Relaxed structures: CaBe2As2

In CaBe2As2, every Be atom was replaced by Sr or Cd. Each began in the structure of CaBe2As2, and the atoms and the lattice relaxed within its symmetry.

CaBe2As2 (P-3m1), relaxed in PBEsol (Quantum ESPRESSO):
{"group": "P-3m1", "cell": {"a": 3.846, "c": 6.724}, "sites": [["As", "2d", "1/3", "2/3", 0.7205], ["Be", "2d", "1/3", "2/3", 0.3752], ["Ca", "1a", 0, 0, 0]]}

CaSr2As2 (P-3m1), relaxed in PBEsol (Quantum ESPRESSO):
{"group": "P-3m1", "cell": {"a": 5.122, "c": 6.592}, "sites": [["As", "2d", "1/3", "2/3", 0.7948], ["Ca", "1a", 0, 0, 0], ["Sr", "2d", "1/3", "2/3", 0.3077]]}

CaSr2As2 (P-3m1), relaxed in LDA (GPAW):
{"group": "P-3m1", "cell": {"a": 5.075, "c": 6.502}, "sites": [["As", "2d", "1/3", "2/3", 0.7954], ["Ca", "1a", 0, 0, 0], ["Sr", "2d", "1/3", "2/3", 0.307]]}
